Crystal record: Sc3BiSbTe (P2/c)

This crystal was modelled from Y3Sb2Te (P-3m1) by replacing Y by Sc, then making a 2 + 2 superlattice of Sb and Bi (11-20) planes ({110} on the underlying cubic axes).

The geometry is from r2SCAN (our DFT code, 500 eV cutoff) under symmetry constraints. Values from the hybrid HSE06 (our DFT code), PBEsol (our DFT code) and the machine-learned potential PET-OMAD-S follow a separate relaxation.

Computing times, on virtual CPUs of a shared AMD EPYC server
Method | k-points | One run
r2SCAN (our DFT code) | 5×4×3 | 3 min on 2 CPUs
r2SCAN (VASP) | 5×4×3 | not given
PBEsol (our DFT code) | 5×4×3 | 96 s on 2 CPUs
r2SCAN+SOC (our DFT code) | 5×4×3 | 1.8 min on 12 CPUs
HSE06 (our DFT code) | 5×4×3 | 1.7 min on 16 CPUs
HSE12 (our DFT code) | 5×4×3 | 2.1 min on 16 CPUs
PET-OMAD-S | n/a | under 1 s on 1 CPU
One run is the wall time to compute the 24-atom cell from scratch, at fixed geometry with those k-points, plus any analysis of its bands, orbitals and charges, which differs between methods.

HSE06 tends to make a metal's bands too wide and its moments too large, so a GGA is often nearer to measurement. The density of states is a broadened average over interpolated bands, and can be 20% or more from the value at the Fermi level itself.

{"space_group": "P2/c (No. 13)", "abc_angstrom": [10.278, 8.388, 7.256], "angles": [90, 90.07, 90], "sites": [["Sc", "2e", 0, 0.3667, 0.25], ["Sc", "2e", 0, 0.1175, 0.75], ["Sc", "4g", 0.3283, 0.6282, 0.0801], ["Sc", "4g", 0.3252, 0.1223, 0.0868], ["Bi", "4g", 0.1658, 0.6247, 0.4146], ["Sb", "4g", 0.1672, 0.1248, 0.4188], ["Te", "2f", 0.5, 0.3751, 0.25], ["Te", "2f", 0.5, 0.1248, 0.75]]}

Property | r2SCAN | HSE06 | PBEsol | PET-OMAD-S
Formation energy (eV/atom) | −1.119 | −1.108 | −0.984 | −1.003
Volume per atom (Å³) | 26.06 | 25.77 | 25.04 | 24.99
Bulk modulus (GPa) | n/a | n/a | n/a | 71
Density of states within 0.4 eV of E_F (states/eV per atom) | 0.44 | 0.33 | 0.42 | n/a

It has no band gap in r2SCAN, and the states at the Fermi level are mainly Sc d. It has none in HSE06 or HSE12 either.

At 0 K, PET-OMAD-S finds no imaginary vibration at the zone centre.